Relaxed structures: ZnS

Films of ZnS were cut with (10-10) or (11-20) faces. Each has the bulk's composition, and bare surfaces. The in-plane lattice was held at the bulk's, and all atoms relaxed.

The (11-20) surface of ZnS (P63mc), 9.5 Å film, relaxed in PBEsol (VASP):
20
Lattice="6.2105 0 0 0 6.5536 0 0 0 20.5617" pbc="T T F"
S 5.419 1.185 6.372
S 2.314 5.369 6.372
Zn 3.303 0.741 6.93
Zn 0.198 5.812 6.93
Zn 6.14 2.168 8.323
Zn 3.035 4.386 8.323
S 2.272 2.181 8.38
S 5.377 4.373 8.38
Zn 3.046 1.093 10.281
S 5.383 1.113 10.281
S 2.278 5.441 10.281
Zn 6.151 5.461 10.281
S 2.272 2.181 12.182
Zn 6.14 2.168 12.239
Zn 3.035 4.386 12.239
S 5.377 4.373 12.182
Zn 3.303 0.741 13.632
Zn 0.198 5.812 13.632
S 5.419 1.185 14.19
S 2.314 5.369 14.19
